Relaxed structures: C15Bi2O15W3

Hydrostatic pressure was applied to C15Bi2O15W3. The atoms and the lattice relaxed at each pressure.

C15Bi2O15W3 (P-1), relaxed in r2SCAN+rVV10 (our DFT code):
{"group": "P-1", "cell": {"a": 6.79, "b": 10.683, "c": 16.887, "alpha": 87.76, "beta": 82.92, "gamma": 73.6}, "sites": [["Bi", "2i", 0.0722, 0.7544, 0.7437], ["Bi", "2i", 0.3521, 0.2429, 0.2249], ["C", "2i", 0.0084, 0.3329, 0.6465], ["C", "2i", 0.0325, 0.9593, 0.6061], ["C", "2i", 0.0707, 0.5937, 0.9181], ["C", "2i", 0.0716, 0.5721, 0.5877], ["C", "2i", 0.1036, 0.8627, 0.9134], ["C", "2i", 0.1259, 0.2177, 0.961], ["C", "2i", 0.1762, 0.548, 0.2], ["C", "2i", 0.1947, 0.9133, 0.2468], ["C", "2i", 0.2394, 0.4347, 0.7294], ["C", "2i", 0.3051, 0.1345, 0.4188], ["C", "2i", 0.3217, 0.4541, 0.3541], ["C", "2i", 0.3259, 0.0405, 0.0801], ["C", "2i", 0.3441, 0.8566, 0.3929], ["C", "2i", 0.3752, 0.298, 0.0439], ["C", "2i", 0.4426, 0.0248, 0.7134], ["O", "2i", 0.043, 0.2317, 0.6184], ["O", "2i", 0.1284, 0.2164, 0.8932], ["O", "2i", 0.1344, 0.6063, 0.5271], ["O", "2i", 0.1645, 0.8465, 0.2013], ["O", "2i", 0.184, 0.491, 0.9164], ["O", "2i", 0.1866, 0.9537, 0.5679], ["O", "2i", 0.228, 0.9166, 0.9146], ["O", "2i", 0.2511, 0.5741, 0.1394], ["O", "2i", 0.2698, 0.0581, 0.7367], ["O", "2i", 0.3302, 0.1987, 0.4671], ["O", "2i", 0.3984, 0.7573, 0.4236], ["O", "2i", 0.4, 0.3829, 0.7475], ["O", "2i", 0.4341, 0.9365, 0.0805], ["O", "2i", 0.4702, 0.4381, 0.3838], ["O", "2i", 0.4891, 0.6626, 0.9805], ["W", "2i", 0.0483, 0.492, 0.3068], ["W", "2i", 0.1294, 0.2237, 0.0785], ["W", "2i", 0.2537, 0.0227, 0.3326]]}

C15Bi2O15W3 (P-1), relaxed in rVV10 (our DFT code):
{"group": "P-1", "cell": {"a": 6.83, "b": 10.804, "c": 17.064, "alpha": 87.63, "beta": 82.74, "gamma": 73.36}, "sites": [["Bi", "2i", 0.0756, 0.7545, 0.7432], ["Bi", "2i", 0.3552, 0.2411, 0.2246], ["C", "2i", 0.0104, 0.3324, 0.6449], ["C", "2i", 0.0336, 0.9606, 0.6057], ["C", "2i", 0.0741, 0.5933, 0.9183], ["C", "2i", 0.0754, 0.5717, 0.587], ["C", "2i", 0.1054, 0.8628, 0.9134], ["C", "2i", 0.1239, 0.2178, 0.9594], ["C", "2i", 0.1783, 0.5487, 0.201], ["C", "2i", 0.1986, 0.9102, 0.2472], ["C", "2i", 0.2416, 0.4337, 0.7293], ["C", "2i", 0.3068, 0.1317, 0.4193], ["C", "2i", 0.3226, 0.4519, 0.3551], ["C", "2i", 0.3257, 0.04, 0.0793], ["C", "2i", 0.3474, 0.8532, 0.3944], ["C", "2i", 0.3754, 0.2986, 0.0426], ["C", "2i", 0.4381, 0.0284, 0.7134], ["O", "2i", 0.0457, 0.2317, 0.6162], ["O", "2i", 0.1256, 0.2162, 0.8916], ["O", "2i", 0.1396, 0.606, 0.5266], ["O", "2i", 0.1697, 0.8441, 0.2013], ["O", "2i", 0.1886, 0.4907, 0.9153], ["O", "2i", 0.1894, 0.9539, 0.5679], ["O", "2i", 0.2299, 0.9169, 0.9135], ["O", "2i", 0.2544, 0.575, 0.1406], ["O", "2i", 0.2646, 0.0621, 0.7372], ["O", "2i", 0.3311, 0.1963, 0.4674], ["O", "2i", 0.4022, 0.7544, 0.4257], ["O", "2i", 0.4028, 0.382, 0.7476], ["O", "2i", 0.4332, 0.9357, 0.0806], ["O", "2i", 0.4722, 0.4342, 0.3846], ["O", "2i", 0.4888, 0.6616, 0.9817], ["W", "2i", 0.0473, 0.4927, 0.3077], ["W", "2i", 0.1284, 0.2238, 0.077], ["W", "2i", 0.2562, 0.0192, 0.3334]]}

C15Bi2O15W3 (P-1), relaxed in vdW-DF3-opt2 (Quantum ESPRESSO):
{"group": "P-1", "cell": {"a": 6.805, "b": 10.702, "c": 16.895, "alpha": 87.72, "beta": 82.81, "gamma": 73.54}, "sites": [["Bi", "2i", 0.0737, 0.7539, 0.7437], ["Bi", "2i", 0.353, 0.243, 0.2243], ["C", "2i", 0.0103, 0.3331, 0.6465], ["C", "2i", 0.033, 0.9581, 0.6061], ["C", "2i", 0.0718, 0.5941, 0.9178], ["C", "2i", 0.0742, 0.5722, 0.5883], ["C", "2i", 0.1025, 0.8631, 0.9132], ["C", "2i", 0.1261, 0.2179, 0.9607], ["C", "2i", 0.1788, 0.5477, 0.1997], ["C", "2i", 0.1958, 0.9129, 0.2469], ["C", "2i", 0.2391, 0.4337, 0.7305], ["C", "2i", 0.3052, 0.1349, 0.4187], ["C", "2i", 0.3201, 0.4538, 0.3542], ["C", "2i", 0.3259, 0.0401, 0.08], ["C", "2i", 0.3445, 0.8567, 0.3928], ["C", "2i", 0.3758, 0.2979, 0.0434], ["C", "2i", 0.4426, 0.0247, 0.7141], ["O", "2i", 0.0463, 0.2311, 0.6176], ["O", "2i", 0.1283, 0.2168, 0.892], ["O", "2i", 0.1387, 0.6066, 0.5271], ["O", "2i", 0.1666, 0.8446, 0.201], ["O", "2i", 0.1882, 0.4909, 0.9158], ["O", "2i", 0.189, 0.9522, 0.5675], ["O", "2i", 0.2278, 0.9178, 0.9142], ["O", "2i", 0.2563, 0.5742, 0.1387], ["O", "2i", 0.268, 0.0588, 0.7377], ["O", "2i", 0.3307, 0.1996, 0.4677], ["O", "2i", 0.3998, 0.7562, 0.4236], ["O", "2i", 0.4009, 0.3803, 0.7487], ["O", "2i", 0.434, 0.9347, 0.0806], ["O", "2i", 0.4694, 0.4381, 0.3846], ["O", "2i", 0.4871, 0.6624, 0.9818], ["W", "2i", 0.0478, 0.4918, 0.3063], ["W", "2i", 0.13, 0.2237, 0.0783], ["W", "2i", 0.2537, 0.0231, 0.3324]]}

C15Bi2O15W3 (P-1), relaxed in r2SCAN+rVV10+SOC (our DFT code):
{"group": "P-1", "cell": {"a": 6.795, "b": 10.694, "c": 16.896, "alpha": 87.74, "beta": 82.83, "gamma": 73.62}, "sites": [["Bi", "2i", 0.0726, 0.7544, 0.7434], ["Bi", "2i", 0.3518, 0.2426, 0.2244], ["C", "2i", 0.0082, 0.3326, 0.6465], ["C", "2i", 0.0315, 0.96, 0.6058], ["C", "2i", 0.0703, 0.594, 0.9186], ["C", "2i", 0.0719, 0.5711, 0.5876], ["C", "2i", 0.1041, 0.8623, 0.9137], ["C", "2i", 0.1262, 0.2173, 0.9606], ["C", "2i", 0.1762, 0.5486, 0.2], ["C", "2i", 0.1953, 0.913, 0.2471], ["C", "2i", 0.2389, 0.434, 0.7294], ["C", "2i", 0.3055, 0.1341, 0.4187], ["C", "2i", 0.3215, 0.4545, 0.3538], ["C", "2i", 0.325, 0.0406, 0.0797], ["C", "2i", 0.3444, 0.8565, 0.393], ["C", "2i", 0.3747, 0.2978, 0.0432], ["C", "2i", 0.4422, 0.0248, 0.7132], ["O", "2i", 0.0429, 0.2315, 0.6183], ["O", "2i", 0.1291, 0.2158, 0.8927], ["O", "2i", 0.1348, 0.6053, 0.5271], ["O", "2i", 0.165, 0.8463, 0.2016], ["O", "2i", 0.1832, 0.4914, 0.9165], ["O", "2i", 0.1856, 0.9543, 0.5675], ["O", "2i", 0.2291, 0.9158, 0.9146], ["O", "2i", 0.2511, 0.5744, 0.1393], ["O", "2i", 0.2693, 0.0572, 0.7363], ["O", "2i", 0.3306, 0.1985, 0.4668], ["O", "2i", 0.3985, 0.7574, 0.4238], ["O", "2i", 0.3992, 0.3823, 0.7476], ["O", "2i", 0.433, 0.9367, 0.0803], ["O", "2i", 0.4705, 0.4381, 0.3831], ["O", "2i", 0.4896, 0.6626, 0.9812], ["W", "2i", 0.0482, 0.4928, 0.3069], ["W", "2i", 0.1292, 0.2235, 0.0778], ["W", "2i", 0.2543, 0.0221, 0.3327]]}

C15Bi2O15W3 (P-1), relaxed in LDA (SIESTA):
{"group": "P-1", "cell": {"a": 6.542, "b": 10.399, "c": 16.189, "alpha": 87.09, "beta": 82.16, "gamma": 73.99}, "sites": [["Bi", "2i", 0.0803, 0.7563, 0.7429], ["Bi", "2i", 0.3672, 0.2444, 0.2213], ["C", "2i", 0.0109, 0.3292, 0.6463], ["C", "2i", 0.0347, 0.9623, 0.6047], ["C", "2i", 0.0756, 0.5915, 0.9205], ["C", "2i", 0.0806, 0.5717, 0.5844], ["C", "2i", 0.1072, 0.8651, 0.9168], ["C", "2i", 0.1291, 0.2199, 0.9523], ["C", "2i", 0.1862, 0.5483, 0.1948], ["C", "2i", 0.2076, 0.9013, 0.2466], ["C", "2i", 0.2451, 0.4291, 0.7318], ["C", "2i", 0.3101, 0.1337, 0.421], ["C", "2i", 0.3256, 0.4557, 0.3559], ["C", "2i", 0.3281, 0.0376, 0.0781], ["C", "2i", 0.3522, 0.8496, 0.395], ["C", "2i", 0.3873, 0.2987, 0.0363], ["C", "2i", 0.4265, 0.0238, 0.7166], ["O", "2i", 0.0485, 0.2234, 0.6167], ["O", "2i", 0.1314, 0.2199, 0.8799], ["O", "2i", 0.1481, 0.607, 0.5191], ["O", "2i", 0.1788, 0.8247, 0.2023], ["O", "2i", 0.1977, 0.4851, 0.9158], ["O", "2i", 0.2002, 0.9551, 0.5641], ["O", "2i", 0.2381, 0.923, 0.9175], ["O", "2i", 0.2432, 0.0535, 0.7422], ["O", "2i", 0.2683, 0.5726, 0.1292], ["O", "2i", 0.3334, 0.202, 0.4721], ["O", "2i", 0.4051, 0.7444, 0.4274], ["O", "2i", 0.4143, 0.3719, 0.75], ["O", "2i", 0.4374, 0.9278, 0.0809], ["O", "2i", 0.4665, 0.661, 0.9907], ["O", "2i", 0.4826, 0.4401, 0.3872], ["W", "2i", 0.0481, 0.4931, 0.306], ["W", "2i", 0.1316, 0.2242, 0.0738], ["W", "2i", 0.2619, 0.0189, 0.3322]]}

C15Bi2O15W3 (P-1), at 0.5 GPa, relaxed in r2SCAN+rVV10 (our DFT code) (doubtful: two programs disagree under rVV10):
{"group": "P-1", "cell": {"a": 6.7, "b": 10.561, "c": 16.67, "alpha": 87.7, "beta": 82.89, "gamma": 73.57}, "sites": [["Bi", "2i", 0.0757, 0.7534, 0.7437], ["Bi", "2i", 0.3542, 0.2443, 0.2241], ["C", "2i", 0.0118, 0.328, 0.6459], ["C", "2i", 0.0338, 0.9577, 0.6046], ["C", "2i", 0.0745, 0.57, 0.5869], ["C", "2i", 0.0769, 0.5922, 0.9185], ["C", "2i", 0.1057, 0.8647, 0.9148], ["C", "2i", 0.1269, 0.2193, 0.9578], ["C", "2i", 0.179, 0.5499, 0.1981], ["C", "2i", 0.1978, 0.9111, 0.2466], ["C", "2i", 0.2445, 0.4293, 0.7306], ["C", "2i", 0.3075, 0.1365, 0.4198], ["C", "2i", 0.3229, 0.4563, 0.3546], ["C", "2i", 0.3261, 0.0387, 0.0792], ["C", "2i", 0.3491, 0.8534, 0.3931], ["C", "2i", 0.3778, 0.299, 0.0423], ["C", "2i", 0.4367, 0.024, 0.714], ["O", "2i", 0.0476, 0.2263, 0.6166], ["O", "2i", 0.1322, 0.2189, 0.8889], ["O", "2i", 0.1372, 0.6053, 0.5256], ["O", "2i", 0.1689, 0.8425, 0.2007], ["O", "2i", 0.191, 0.95, 0.5661], ["O", "2i", 0.1946, 0.4893, 0.9152], ["O", "2i", 0.23, 0.9207, 0.9156], ["O", "2i", 0.2572, 0.5738, 0.1365], ["O", "2i", 0.2617, 0.0556, 0.7382], ["O", "2i", 0.3315, 0.2029, 0.4682], ["O", "2i", 0.404, 0.7518, 0.423], ["O", "2i", 0.4068, 0.376, 0.749], ["O", "2i", 0.4338, 0.933, 0.0802], ["O", "2i", 0.4732, 0.4396, 0.385], ["O", "2i", 0.4832, 0.662, 0.982], ["W", "2i", 0.0465, 0.4953, 0.3064], ["W", "2i", 0.1284, 0.2241, 0.0769], ["W", "2i", 0.2563, 0.0224, 0.333]]}

C15Bi2O15W3 (P-1), at 1 GPa, relaxed in r2SCAN+rVV10 (our DFT code) (doubtful: two programs disagree under rVV10):
{"group": "P-1", "cell": {"a": 6.627, "b": 10.47, "c": 16.521, "alpha": 87.6, "beta": 82.9, "gamma": 73.49}, "sites": [["Bi", "2i", 0.0782, 0.7529, 0.7435], ["Bi", "2i", 0.3566, 0.2449, 0.2237], ["C", "2i", 0.0141, 0.3253, 0.645], ["C", "2i", 0.0351, 0.9566, 0.6036], ["C", "2i", 0.0758, 0.5689, 0.5858], ["C", "2i", 0.0829, 0.5909, 0.9187], ["C", "2i", 0.1072, 0.8662, 0.9157], ["C", "2i", 0.1273, 0.2207, 0.9557], ["C", "2i", 0.1809, 0.5512, 0.1971], ["C", "2i", 0.1999, 0.9093, 0.2463], ["C", "2i", 0.2485, 0.4262, 0.7312], ["C", "2i", 0.3095, 0.1369, 0.4207], ["C", "2i", 0.3243, 0.4577, 0.3556], ["C", "2i", 0.3259, 0.0374, 0.0784], ["C", "2i", 0.3516, 0.8501, 0.3937], ["C", "2i", 0.3804, 0.2997, 0.0417], ["C", "2i", 0.4321, 0.0243, 0.7147], ["O", "2i", 0.0513, 0.223, 0.615], ["O", "2i", 0.1345, 0.2211, 0.8861], ["O", "2i", 0.1381, 0.6054, 0.5239], ["O", "2i", 0.1718, 0.8399, 0.2001], ["O", "2i", 0.1946, 0.9472, 0.5648], ["O", "2i", 0.2043, 0.488, 0.9144], ["O", "2i", 0.2312, 0.9239, 0.9162], ["O", "2i", 0.2556, 0.055, 0.7397], ["O", "2i", 0.2613, 0.5735, 0.1348], ["O", "2i", 0.3327, 0.2051, 0.4689], ["O", "2i", 0.4074, 0.7467, 0.4228], ["O", "2i", 0.4126, 0.3718, 0.7498], ["O", "2i", 0.4335, 0.9304, 0.0799], ["O", "2i", 0.4759, 0.4403, 0.3865], ["O", "2i", 0.4781, 0.6617, 0.9823], ["W", "2i", 0.0455, 0.4972, 0.3064], ["W", "2i", 0.1274, 0.2246, 0.076], ["W", "2i", 0.2587, 0.0213, 0.3335]]}

C15Bi2O15W3 (P-1), at 1.5 GPa, relaxed in r2SCAN+rVV10 (our DFT code) (doubtful: two programs disagree under rVV10):
{"group": "P-1", "cell": {"a": 6.576, "b": 10.379, "c": 16.416, "alpha": 87.55, "beta": 82.99, "gamma": 73.42}, "sites": [["Bi", "2i", 0.0801, 0.752, 0.7435], ["Bi", "2i", 0.3586, 0.2455, 0.2236], ["C", "2i", 0.0158, 0.3221, 0.6445], ["C", "2i", 0.0364, 0.9552, 0.6029], ["C", "2i", 0.0766, 0.5683, 0.5854], ["C", "2i", 0.0868, 0.5892, 0.9186], ["C", "2i", 0.108, 0.8672, 0.9163], ["C", "2i", 0.1267, 0.2219, 0.9545], ["C", "2i", 0.1821, 0.5525, 0.1964], ["C", "2i", 0.2013, 0.9082, 0.246], ["C", "2i", 0.2507, 0.4236, 0.7316], ["C", "2i", 0.3114, 0.1376, 0.4215], ["C", "2i", 0.326, 0.4586, 0.3564], ["C", "2i", 0.3266, 0.0365, 0.0781], ["C", "2i", 0.3545, 0.8473, 0.3937], ["C", "2i", 0.3816, 0.3008, 0.0416], ["C", "2i", 0.4293, 0.0251, 0.7149], ["O", "2i", 0.0545, 0.2193, 0.6138], ["O", "2i", 0.1355, 0.2229, 0.8844], ["O", "2i", 0.1381, 0.606, 0.5233], ["O", "2i", 0.1735, 0.8386, 0.1991], ["O", "2i", 0.1975, 0.9442, 0.564], ["O", "2i", 0.2115, 0.4861, 0.9132], ["O", "2i", 0.2317, 0.9265, 0.9165], ["O", "2i", 0.2519, 0.0552, 0.7405], ["O", "2i", 0.2645, 0.5734, 0.1337], ["O", "2i", 0.3343, 0.2075, 0.4695], ["O", "2i", 0.4104, 0.7424, 0.4224], ["O", "2i", 0.4162, 0.3685, 0.7502], ["O", "2i", 0.4342, 0.9283, 0.0797], ["O", "2i", 0.475, 0.6609, 0.9822], ["O", "2i", 0.4786, 0.4404, 0.3877], ["W", "2i", 0.0454, 0.4989, 0.3065], ["W", "2i", 0.1266, 0.2252, 0.0755], ["W", "2i", 0.2598, 0.0209, 0.3339]]}

C15Bi2O15W3 (P-1), at 1.5 GPa, relaxed in rVV10 (our DFT code) (doubtful: two programs disagree under rVV10):
{"group": "P-1", "cell": {"a": 6.606, "b": 10.483, "c": 16.589, "alpha": 87.49, "beta": 82.94, "gamma": 73.37}, "sites": [["Bi", "2i", 0.0834, 0.7519, 0.7434], ["Bi", "2i", 0.3626, 0.2445, 0.2242], ["C", "2i", 0.0191, 0.3214, 0.6425], ["C", "2i", 0.0383, 0.9561, 0.6023], ["C", "2i", 0.0777, 0.5692, 0.5849], ["C", "2i", 0.0885, 0.5885, 0.9187], ["C", "2i", 0.1084, 0.8676, 0.9164], ["C", "2i", 0.1251, 0.2234, 0.9535], ["C", "2i", 0.1856, 0.5531, 0.1977], ["C", "2i", 0.2021, 0.9065, 0.2461], ["C", "2i", 0.2516, 0.4228, 0.7314], ["C", "2i", 0.3146, 0.1353, 0.4215], ["C", "2i", 0.3274, 0.4585, 0.358], ["C", "2i", 0.3277, 0.0366, 0.0777], ["C", "2i", 0.3554, 0.8441, 0.395], ["C", "2i", 0.3833, 0.3021, 0.041], ["C", "2i", 0.4268, 0.0292, 0.7151], ["O", "2i", 0.0604, 0.2189, 0.6114], ["O", "2i", 0.1325, 0.2247, 0.8836], ["O", "2i", 0.1387, 0.6084, 0.5232], ["O", "2i", 0.1757, 0.8381, 0.1983], ["O", "2i", 0.2008, 0.9436, 0.5635], ["O", "2i", 0.2142, 0.4856, 0.9128], ["O", "2i", 0.2318, 0.9275, 0.9161], ["O", "2i", 0.2492, 0.0607, 0.7416], ["O", "2i", 0.2694, 0.5738, 0.1351], ["O", "2i", 0.3383, 0.2058, 0.4688], ["O", "2i", 0.4125, 0.7392, 0.4236], ["O", "2i", 0.4174, 0.3681, 0.7506], ["O", "2i", 0.4341, 0.9279, 0.0799], ["O", "2i", 0.4731, 0.6593, 0.9829], ["O", "2i", 0.4801, 0.4397, 0.3897], ["W", "2i", 0.0454, 0.4999, 0.3076], ["W", "2i", 0.1267, 0.2259, 0.0746], ["W", "2i", 0.2608, 0.018, 0.3348]]}

C15Bi2O15W3 (P-1), at 2 GPa, relaxed in r2SCAN+rVV10 (our DFT code) (doubtful: two programs disagree under rVV10):
{"group": "P-1", "cell": {"a": 6.53, "b": 10.316, "c": 16.292, "alpha": 87.56, "beta": 83.07, "gamma": 73.39}, "sites": [["Bi", "2i", 0.0824, 0.7515, 0.7434], ["Bi", "2i", 0.3599, 0.246, 0.2235], ["C", "2i", 0.0175, 0.3201, 0.6441], ["C", "2i", 0.0371, 0.9542, 0.6022], ["C", "2i", 0.0775, 0.568, 0.5848], ["C", "2i", 0.0904, 0.5883, 0.9186], ["C", "2i", 0.109, 0.8684, 0.9168], ["C", "2i", 0.1273, 0.2231, 0.953], ["C", "2i", 0.1826, 0.5527, 0.1955], ["C", "2i", 0.2022, 0.9072, 0.2459], ["C", "2i", 0.2534, 0.4217, 0.7317], ["C", "2i", 0.3126, 0.1388, 0.4219], ["C", "2i", 0.3265, 0.0355, 0.0778], ["C", "2i", 0.3267, 0.4597, 0.357], ["C", "2i", 0.3559, 0.8456, 0.3938], ["C", "2i", 0.3824, 0.3013, 0.041], ["C", "2i", 0.4267, 0.0243, 0.715], ["O", "2i", 0.0569, 0.2168, 0.6129], ["O", "2i", 0.138, 0.2243, 0.8823], ["O", "2i", 0.1386, 0.6063, 0.5223], ["O", "2i", 0.1745, 0.837, 0.1986], ["O", "2i", 0.1998, 0.9418, 0.5631], ["O", "2i", 0.2174, 0.4852, 0.9126], ["O", "2i", 0.2328, 0.9286, 0.9166], ["O", "2i", 0.2484, 0.0534, 0.7411], ["O", "2i", 0.2658, 0.5727, 0.1322], ["O", "2i", 0.3343, 0.2102, 0.4698], ["O", "2i", 0.4122, 0.7396, 0.422], ["O", "2i", 0.4199, 0.3665, 0.7507], ["O", "2i", 0.4339, 0.9263, 0.0795], ["O", "2i", 0.4727, 0.6608, 0.9827], ["O", "2i", 0.4804, 0.4407, 0.3887], ["W", "2i", 0.0446, 0.5002, 0.3065], ["W", "2i", 0.1258, 0.2255, 0.0748], ["W", "2i", 0.2609, 0.0208, 0.3342]]}
